ScAuS2 (R3m)

This crystal was built from ScCuS2 (R3m) by replacing Cu by Au.

The geometry is from r2SCAN (our DFT code, 500 eV cutoff) under symmetry constraints. Single-point runs followed with the hybrid HSE06 (Quantum ESPRESSO). Values from PBEsol (our DFT code) follow a separate relaxation.

Computing times, on virtual CPUs of a shared AMD EPYC server
Method | k-points | One run
r2SCAN (our DFT code) | 8×8×8 | 24 s on 1 CPU
PBEsol (our DFT code) | 8×8×8 | 21 s on 1 CPU
mBJ (VASP) | 8×8×8 | not given
HSE06 (Quantum ESPRESSO) | 4×4×4 | not given
DD-PBE0+SOC (our DFT code) | 4×4×4 | 83 s on 2 CPUs
HSE06 (VASP) | 4×4×4 | not given
One run is the wall time to compute the 4-atom cell from scratch, at fixed geometry with those k-points, plus any analysis of its bands, orbitals and charges, which differs between methods. One run of DD-PBE0+SOC (our DFT code) leaves out the run for its permittivity.

A machine-learned potential finds that this structure, once disturbed, distorts and gains at least 120 meV per atom. The formation energy's elemental references include the S8 molecule.

Property | r2SCAN | HSE06 | PBEsol
Band gap (eV) | 0.87 | 1.46 | 0.40
Formation energy (eV/atom) | −1.283 | n/a | −1.127
Volume per atom (Å³) | 20.57 | n/a | 19.82
Harmonic-mean electron mass (m_e) | 0.441 | n/a | 0.419
Harmonic-mean hole mass (m_e) | 0.44 | n/a | 0.38
Mean electronic permittivity | 9.88 | n/a | n/a

In r2SCAN the gap is indirect; the valence edge is mainly S p and Au d; the conduction edge is mainly Sc d and Au s. mBJ in the program VASP disagrees on the harmonic-mean electron mass, giving 0.563 m_e.

At 0 K, r2SCAN finds it unstable, with imaginary vibration at the zone centre (down to 77i cm⁻¹).

data_ScAuS2
_symmetry_space_group_name_H-M 'R3m'
_symmetry_Int_Tables_number 160
_cell_length_a 3.737
_cell_length_b 3.737
_cell_length_c 20.405
_cell_angle_alpha 90
_cell_angle_beta 90
_cell_angle_gamma 120
loop_
_atom_site_label
_atom_site_fract_x
_atom_site_fract_y
_atom_site_fract_z
S1 0 0 0.4043
S2 0 0 0.8774
Sc1 0 0 0.1438
Au1 0 0 0.9914